Relaxed structures: Cu2CdSnTe4

In Cu2CdSnTe4, one Cu atom in 8 was replaced by Co, Ni or Hg. All runs used one cell of 32 atoms, in which the atoms and the lattice relaxed.

Cu2CdSnTe4 (I-42m), relaxed in SG4 (VASP):
{"group": "I-42m", "cell": {"a": 6.204, "c": 12.218}, "sites": [["Cd", "2a", 0, 0, 0], ["Cu", "4d", 0, 0.5, 0.25], ["Sn", "2b", 0, 0, 0.5], ["Te", "8i", 0.2487, 0.2487, 0.6434]]}

Cu2CdSnTe4 (I-42m), relaxed in r2SCAN+rVV10 (our DFT code):
{"group": "I-42m", "cell": {"a": 6.222, "c": 12.288}, "sites": [["Cd", "2a", 0, 0, 0], ["Cu", "4d", 0, 0.5, 0.25], ["Sn", "2b", 0, 0, 0.5], ["Te", "8i", 0.2478, 0.2478, 0.642]]}

Co substituting for Cu in Cu2CdSnTe4 (I-42m), 1 in 8, spin-polarized, relaxed in r2SCAN (our DFT code) (doubtful: the run may have ended in a false, metastable or unconverged electronic or spin state):
{"group": "I-4", "cell": {"a": 8.862, "c": 24.808}, "sites": [["Cd", "8g", 0.2473, 0.7511, 0.3757], ["Co", "2d", 0, 0.5, 0.75], ["Cu", "2a", 0, 0, 0], ["Cu", "2b", 0, 0, 0.5], ["Cu", "2c", 0, 0.5, 0.25], ["Cu", "4e", 0, 0, 0.2515], ["Cu", "4f", 0, 0.5, 0.0007], ["Sn", "8g", 0.2489, 0.7509, 0.6247], ["Te", "8g", 0.0005, 0.7502, 0.8038], ["Te", "8g", 0.0011, 0.7495, 0.5535], ["Te", "8g", 0.0011, 0.7508, 0.0543], ["Te", "8g", 0.0014, 0.2507, 0.304]]}

Co substituting for Cu in Cu2CdSnTe4 (I-42m), 1 in 8, spin-polarized, relaxed in PBEsol (our DFT code):
{"group": "I-4", "cell": {"a": 8.762, "c": 24.511}, "sites": [["Cd", "8g", 0.248, 0.248, 0.6249], ["Co", "2d", 0, 0.5, 0.75], ["Cu", "2a", 0, 0, 0], ["Cu", "2b", 0, 0, 0.5], ["Cu", "2c", 0, 0.5, 0.25], ["Cu", "4e", 0, 0, 0.2505], ["Cu", "4f", 0, 0.5, 0.0006], ["Sn", "8g", 0.2473, 0.2499, 0.8746], ["Te", "8g", 0.0008, 0.7495, 0.5531], ["Te", "8g", 0.0011, 0.2503, 0.3033], ["Te", "8g", 0.0012, 0.2492, 0.0538], ["Te", "8g", 0.0036, 0.7455, 0.8013]]}

Co substituting for Cu in Cu2CdSnTe4 (I-42m), 1 in 8, spin-polarized, relaxed in HSE06 (our DFT code):
{"group": "I-4", "cell": {"a": 8.913, "c": 24.815}, "sites": [["Cd", "8g", 0.2465, 0.751, 0.3758], ["Co", "2d", 0, 0.5, 0.75], ["Cu", "2a", 0, 0, 0], ["Cu", "2b", 0, 0, 0.5], ["Cu", "2c", 0, 0.5, 0.25], ["Cu", "4e", 0, 0, 0.2521], ["Cu", "4f", 0, 0.5, 0.0006], ["Sn", "8g", 0.2479, 0.2491, 0.3757], ["Te", "8g", 0.0016, 0.248, 0.8055], ["Te", "8g", 0.0022, 0.7496, 0.5546], ["Te", "8g", 0.0023, 0.7506, 0.0551], ["Te", "8g", 0.003, 0.2508, 0.3051]]}

Ni substituting for Cu in Cu2CdSnTe4 (I-42m), 1 in 8, spin-polarized, relaxed in r2SCAN (our DFT code):
{"group": "I-4", "cell": {"a": 8.797, "c": 24.875}, "sites": [["Cd", "8g", 0.2497, 0.25, 0.6255], ["Cu", "2a", 0, 0, 0], ["Cu", "2b", 0, 0, 0.5], ["Cu", "2c", 0, 0.5, 0.25], ["Cu", "4e", 0, 0, 0.2496], ["Cu", "4f", 0, 0.5, 0.5003], ["Ni", "2d", 0, 0.5, 0.75], ["Sn", "8g", 0.2465, 0.249, 0.8747], ["Te", "8g", 0.0001, 0.7434, 0.8021], ["Te", "8g", 0.0008, 0.7499, 0.0542], ["Te", "8g", 0.0025, 0.7502, 0.5545], ["Te", "8g", 0.0037, 0.2499, 0.3043]]}

Ni substituting for Cu in Cu2CdSnTe4 (I-42m), 1 in 8, spin-polarized, relaxed in PBEsol (our DFT code):
{"group": "I-4", "cell": {"a": 8.707, "c": 24.713}, "sites": [["Cd", "8g", 0.2495, 0.2498, 0.6256], ["Cu", "2a", 0, 0, 0], ["Cu", "2b", 0, 0, 0.5], ["Cu", "2c", 0, 0.5, 0.25], ["Cu", "4e", 0, 0, 0.2496], ["Cu", "4f", 0, 0.5, 0.5003], ["Ni", "2d", 0, 0.5, 0.75], ["Sn", "8g", 0.2458, 0.2487, 0.8747], ["Te", "8g", 0.0007, 0.7502, 0.5539], ["Te", "8g", 0.0013, 0.2502, 0.0535], ["Te", "8g", 0.0022, 0.2499, 0.3035], ["Te", "8g", 0.0025, 0.7432, 0.8013]]}

Hg substituting for Cu in Cu2CdSnTe4 (I-42m), 1 in 8, relaxed in r2SCAN (our DFT code):
{"group": "I-4", "cell": {"a": 8.93, "c": 24.98}, "sites": [["Cd", "8g", 0.2411, 0.7485, 0.378], ["Cu", "2a", 0, 0, 0], ["Cu", "2b", 0, 0, 0.5], ["Cu", "2c", 0, 0.5, 0.25], ["Cu", "4e", 0, 0, 0.253], ["Cu", "4f", 0, 0.5, 0.5013], ["Hg", "2d", 0, 0.5, 0.75], ["Sn", "8g", 0.2438, 0.2511, 0.377], ["Te", "8g", 0.0003, 0.7486, 0.304], ["Te", "8g", 0.0005, 0.7508, 0.5536], ["Te", "8g", 0.0014, 0.7484, 0.0521], ["Te", "8g", 0.0018, 0.7695, 0.81]]}

Hg substituting for Cu in Cu2CdSnTe4 (I-42m), 1 in 8, relaxed in PBEsol (our DFT code):
{"group": "I-4", "cell": {"a": 8.847, "c": 24.741}, "sites": [["Cd", "8g", 0.2412, 0.7483, 0.3779], ["Cu", "2a", 0, 0, 0], ["Cu", "2b", 0, 0, 0.5], ["Cu", "2c", 0, 0.5, 0.25], ["Cu", "4e", 0, 0, 0.2532], ["Cu", "4f", 0, 0.5, 0.5014], ["Hg", "2d", 0, 0.5, 0.75], ["Sn", "8g", 0.2436, 0.251, 0.3771], ["Te", "8g", 0, 0.2516, 0.0513], ["Te", "8g", 0.0013, 0.2491, 0.5528], ["Te", "8g", 0.0016, 0.7484, 0.3033], ["Te", "8g", 0.0029, 0.7703, 0.8096]]}

Hg substituting for Cu in Cu2CdSnTe4 (I-42m), 1 in 8, relaxed in SG4 (VASP):
{"group": "I-4", "cell": {"a": 8.849, "c": 24.682}, "sites": [["Cd", "8g", 0.2408, 0.7482, 0.378], ["Cu", "2a", 0, 0, 0], ["Cu", "2b", 0, 0, 0.5], ["Cu", "2c", 0, 0.5, 0.25], ["Cu", "4e", 0, 0, 0.2535], ["Cu", "4f", 0, 0.5, 0.5014], ["Hg", "2d", 0, 0.5, 0.75], ["Sn", "8g", 0.2436, 0.251, 0.3771], ["Te", "8g", 0.0007, 0.7484, 0.0511], ["Te", "8g", 0.0007, 0.2491, 0.5527], ["Te", "8g", 0.001, 0.7482, 0.3033], ["Te", "8g", 0.0028, 0.7706, 0.8096]]}

Hg substituting for Cu in Cu2CdSnTe4 (I-42m), 1 in 8, relaxed in r2SCAN+rVV10 (our DFT code):
{"group": "I-4", "cell": {"a": 8.877, "c": 24.829}, "sites": [["Cd", "8g", 0.2408, 0.7484, 0.3781], ["Cu", "2a", 0, 0, 0], ["Cu", "2b", 0, 0, 0.5], ["Cu", "2c", 0, 0.5, 0.25], ["Cu", "4e", 0, 0, 0.2531], ["Cu", "4f", 0, 0.5, 0.5014], ["Hg", "2d", 0, 0.5, 0.75], ["Sn", "8g", 0.2437, 0.251, 0.3768], ["Te", "8g", 0.0004, 0.7508, 0.5534], ["Te", "8g", 0.0008, 0.7485, 0.3038], ["Te", "8g", 0.0015, 0.7484, 0.0519], ["Te", "8g", 0.0025, 0.7697, 0.8099]]}

Hg substituting for Cu in Cu2CdSnTe4 (I-42m), 1 in 8, relaxed in HSE06 (our DFT code):
{"group": "I-4", "cell": {"a": 8.958, "c": 25.003}, "sites": [["Cd", "8g", 0.2416, 0.7487, 0.3778], ["Cu", "2a", 0, 0, 0], ["Cu", "2b", 0, 0, 0.5], ["Cu", "2c", 0, 0.5, 0.25], ["Cu", "4e", 0, 0, 0.2535], ["Cu", "4f", 0, 0.5, 0.5012], ["Hg", "2d", 0, 0.5, 0.75], ["Sn", "8g", 0.2443, 0.251, 0.377], ["Te", "8g", 0.0001, 0.2328, 0.8103], ["Te", "8g", 0.0018, 0.2517, 0.3053], ["Te", "8g", 0.002, 0.7507, 0.5547], ["Te", "8g", 0.0027, 0.7486, 0.0534]]}
